Relaxed structures: ScSbO4

Shear strain was applied to ScSbO4 between [001] and [010]. The strain is the decrease of the right angle between them, in hundredths of a radian. Indices refer to the conventional cell of the ordered crystal (Cmmm). Only the atoms relaxed in the strained cells.

ScSbO4 (Cmmm), +1.8% shear strain between [001] and [010], relaxed in PBE (VASP):
{"group": "C2/m", "cell": {"a": 6.974, "b": 6.666, "c": 3.166, "beta": 91.03}, "sites": [["O", "4h", 0, 0.2965, 0.5], ["O", "4i", 0.1874, 0, 0.0044], ["Sb", "2c", 0, 0, 0.5], ["Sc", "2b", 0, 0.5, 0]]}

ScSbO4 (Cmmm), +3.6% shear strain between [001] and [010], relaxed in PBE (VASP):
{"group": "C2/m", "cell": {"a": 6.975, "b": 6.666, "c": 3.167, "beta": 92.06}, "sites": [["O", "4h", 0, 0.2965, 0.5], ["O", "4i", 0.1875, 0, 0.009], ["Sb", "2c", 0, 0, 0.5], ["Sc", "2b", 0, 0.5, 0]]}

ScSbO4 (Cmmm), +5.4% shear strain between [001] and [010], relaxed in PBE (VASP):
{"group": "C2/m", "cell": {"a": 6.977, "b": 6.666, "c": 3.167, "beta": 93.09}, "sites": [["O", "4h", 0, 0.2964, 0.5], ["O", "4i", 0.1877, 0, 0.0135], ["Sb", "2c", 0, 0, 0.5], ["Sc", "2b", 0, 0.5, 0]]}
